Tetragonal Ti3Cr2C2N3 from first principles

Ti3Cr2C2N3 was derived from Zr3Cr2C2N3 (I4mm; itself made from ZrN by substitution) by replacing Zr by Ti.

Method
Structure relaxed by r2SCAN in the program VASP. Relaxed separately: PBEsol (VASP) and the machine-learned potential PET-OMat-S.

Computing times, on virtual CPUs of a shared Intel Xeon server
Method | k-points | One run
r2SCAN (VASP) | 10×10×10 | 3.4 min on 12 CPUs
PBEsol (VASP) | 10×10×10 | 3.9 min on 8 CPUs
r2SCAN+SOC (VASP) | 10×10×10 | 30 min on 16 CPUs
MS1 (VASP) | 10×10×10 | 11 min on 6 CPUs
HSE06 (VASP) | 5×5×5 | 1.8 h on 16 CPUs
PET-OMat-S | n/a | under 1 s on 1 CPU
One run is the wall time to compute the 10-atom cell from scratch, at fixed geometry with those k-points, plus any analysis of its bands, orbitals and charges, which differs between methods.

r2SCAN tends to overstate a metal's moments. The formation energy's elemental references include diamond-cubic C. The density of states is a broadened average over interpolated bands, and can be 20% or more from the value at the Fermi level itself. The spins were started parallel, and another order may lie lower.

Properties
Property | r2SCAN | PBEsol | PET-OMat-S
Formation energy (eV/atom) | −1.152 | −1.038 | −0.931
Spin moment per atom (μB) | 0.51 | 0.33 | n/a
Volume per atom (Å³) | 9.50 | 9.08 | 9.46
Bulk modulus (GPa) | n/a | n/a | 221
Density of states at E_F (states/eV per atom) | 0.24 | 0.51 | n/a

It has no band gap in r2SCAN, and the states at the Fermi level are mainly Ti d and Cr d. PBEsol+DMFT in the program w2dynamics has no result, as it moved more charge than its fixed density allows.

Stability
At 0 K, PET-OMat-S finds it unstable, with imaginary vibration in a supercell of 40 atoms (down to 84i cm⁻¹).

Structure
The crystal is tetragonal, I4mm (No. 107), with a = 2.999 Å, c = 21.142 Å. Its sites are C 2a (0, 0, 0.9997), 2a (0, 0, 0.3989); N 2a (0, 0, 0.6020), 2a (0, 0, 0.1995), 2a (0, 0, 0.7989); Cr 2a (0, 0, 0.7000), 2a (0, 0, 0.9015); Ti 2a (0, 0, 0.0992), 2a (0, 0, 0.3028), 2a (0, 0, 0.4975).